Relaxed structures: Ti5Al3

In Ti5Al3, every Al atom was replaced by Mg, Zn or Ga. Each began in the structure of Ti5Al3, and the atoms and the lattice relaxed within its symmetry.

Ti5Al3 (Cmmm), relaxed in PBEsol:
{"group": "Cmmm", "cell": {"a": 7.786, "b": 8.227, "c": 3.988}, "sites": [["Al", "2b", 0, 0.5, 0], ["Al", "4h", 0.2429, 0.5, 0.5], ["Ti", "2a", 0, 0, 0], ["Ti", "4e", 0.25, 0.25, 0], ["Ti", "4j", 0, 0.2346, 0.5]]}

Ti5Al3 (Cmmm), relaxed in HSE06:
{"group": "Cmmm", "cell": {"a": 7.806, "b": 8.305, "c": 4.024}, "sites": [["Al", "2b", 0, 0.5, 0], ["Al", "4h", 0.2437, 0.5, 0.5], ["Ti", "2a", 0, 0, 0], ["Ti", "4e", 0.25, 0.25, 0], ["Ti", "4j", 0, 0.2324, 0.5]]}

Ti5Mg3 (Cmmm), relaxed in PBEsol:
{"group": "Cmmm", "cell": {"a": 7.966, "b": 8.881, "c": 4.062}, "sites": [["Mg", "2b", 0, 0.5, 0], ["Mg", "4h", 0.2374, 0.5, 0.5], ["Ti", "2a", 0, 0, 0], ["Ti", "4e", 0.25, 0.25, 0], ["Ti", "4j", 0, 0.2179, 0.5]]}

Ti5Mg3 (Cmmm), relaxed in HSE06:
{"group": "Cmmm", "cell": {"a": 7.991, "b": 9.072, "c": 4.056}, "sites": [["Mg", "2b", 0, 0.5, 0], ["Mg", "4h", 0.2383, 0.5, 0.5], ["Ti", "2a", 0, 0, 0], ["Ti", "4e", 0.25, 0.25, 0], ["Ti", "4j", 0, 0.2149, 0.5]]}

Ti5Zn3 (Cmmm), relaxed in PBEsol:
{"group": "Cmmm", "cell": {"a": 7.707, "b": 7.952, "c": 3.988}, "sites": [["Ti", "2a", 0, 0, 0], ["Ti", "4e", 0.25, 0.25, 0], ["Ti", "4h", 0.2483, 0, 0.5], ["Zn", "2b", 0, 0.5, 0], ["Zn", "4j", 0, 0.2499, 0.5]]}

Ti5Zn3 (Cmmm), relaxed in HSE06:
{"group": "Cmmm", "cell": {"a": 7.802, "b": 8.056, "c": 4.044}, "sites": [["Ti", "2a", 0, 0, 0], ["Ti", "4e", 0.25, 0.25, 0], ["Ti", "4h", 0.2465, 0, 0.5], ["Zn", "2b", 0, 0.5, 0], ["Zn", "4j", 0, 0.2487, 0.5]]}

Ti5Ga3 (Cmmm), relaxed in PBEsol:
{"group": "Cmmm", "cell": {"a": 6.096, "b": 9.054, "c": 4.488}, "sites": [["Ga", "2b", 0, 0.5, 0], ["Ga", "4j", 0, 0.2269, 0.5], ["Ti", "2a", 0, 0, 0], ["Ti", "4e", 0.25, 0.25, 0], ["Ti", "4h", 0.23, 0.5, 0.5]]}

Ti5Ga3 (Cmmm), relaxed in HSE06:
{"group": "Cmmm", "cell": {"a": 6.295, "b": 9.052, "c": 4.452}, "sites": [["Ga", "2b", 0, 0.5, 0], ["Ga", "4j", 0, 0.2225, 0.5], ["Ti", "2a", 0, 0, 0], ["Ti", "4e", 0.25, 0.25, 0], ["Ti", "4h", 0.2255, 0.5, 0.5]]}

Ti5Zn3 (Cmmm), held on the lattice of Ti5Al3, relaxed in r2SCAN:
{"group": "Cmmm", "cell": {"a": 7.826, "b": 8.3, "c": 4.021}, "sites": [["Ti", "2a", 0, 0, 0], ["Ti", "4e", 0.25, 0.25, 0], ["Ti", "4j", 0, 0.2409, 0.5], ["Zn", "2b", 0, 0.5, 0], ["Zn", "4h", 0.2456, 0.5, 0.5]]}

Ti5Zn3 (Cmmm), held on the lattice of Ti5Al3, relaxed in PBEsol:
{"group": "Cmmm", "cell": {"a": 7.785, "b": 8.229, "c": 3.988}, "sites": [["Ti", "2a", 0, 0, 0], ["Ti", "4e", 0.25, 0.25, 0], ["Ti", "4j", 0, 0.2401, 0.5], ["Zn", "2b", 0, 0.5, 0], ["Zn", "4h", 0.2444, 0.5, 0.5]]}

Ti5Zn3 (Cmmm), held on the lattice of Ti5Al3, relaxed in HSE06:
{"group": "Cmmm", "cell": {"a": 7.803, "b": 8.309, "c": 4.024}, "sites": [["Ti", "2a", 0, 0, 0], ["Ti", "4e", 0.25, 0.25, 0], ["Ti", "4j", 0, 0.238, 0.5], ["Zn", "2b", 0, 0.5, 0], ["Zn", "4h", 0.2454, 0.5, 0.5]]}
